Relaxed structures: Hf4ZnSn

Biaxial strain was applied to Hf4ZnSn in the (001) plane. Positive strain is tensile. Indices refer to the conventional cell of the ordered crystal (C2/m). On the tetragonal axes of the simpler crystal in which Zn and Sn aren't told apart, (001) is of the type {101}. The atoms and the rest of the lattice relaxed, so that the only stress is the imposed one.

Hf4ZnSn (C2/m), -3% biaxial strain in the (001) plane, relaxed in PBEsol (GPAW):
{"group": "C2/m", "cell": {"a": 10.307, "b": 3.537, "c": 6.85, "beta": 108.29}, "sites": [["Hf", "4i", 0.1572, 0, 0.3437], ["Hf", "4i", 0.1663, 0, 0.8209], ["Sn", "2b", 0, 0.5, 0], ["Zn", "2d", 0, 0.5, 0.5]]}

Hf4ZnSn (C2/m), -1.5% biaxial strain in the (001) plane, relaxed in PBEsol (GPAW):
{"group": "C2/m", "cell": {"a": 10.467, "b": 3.591, "c": 6.698, "beta": 107.89}, "sites": [["Hf", "4i", 0.1575, 0, 0.3438], ["Hf", "4i", 0.166, 0, 0.8206], ["Sn", "2b", 0, 0.5, 0], ["Zn", "2d", 0, 0.5, 0.5]]}

Hf4ZnSn (C2/m), +1.5% biaxial strain in the (001) plane, relaxed in PBEsol (GPAW):
{"group": "C2/m", "cell": {"a": 10.786, "b": 3.701, "c": 6.481, "beta": 107.69}, "sites": [["Hf", "4i", 0.1585, 0, 0.3421], ["Hf", "4i", 0.165, 0, 0.8204], ["Sn", "2b", 0, 0.5, 0], ["Zn", "2d", 0, 0.5, 0.5]]}

Hf4ZnSn (C2/m), +3% biaxial strain in the (001) plane, relaxed in PBEsol (GPAW):
{"group": "C2/m", "cell": {"a": 10.946, "b": 3.755, "c": 6.411, "beta": 107.86}, "sites": [["Hf", "4i", 0.1593, 0, 0.3406], ["Hf", "4i", 0.1647, 0, 0.8204], ["Sn", "2b", 0, 0.5, 0], ["Zn", "2d", 0, 0.5, 0.5]]}

Hf4ZnSn (C2/m), +3% biaxial strain in the (001) plane, other dimensions held, relaxed in PBEsol (GPAW):
{"group": "C2/m", "cell": {"a": 10.945, "b": 3.755, "c": 6.591, "beta": 108.18}, "sites": [["Hf", "4i", 0.1591, 0, 0.3416], ["Hf", "4i", 0.1651, 0, 0.8199], ["Sn", "2b", 0, 0.5, 0], ["Zn", "2d", 0, 0.5, 0.5]]}
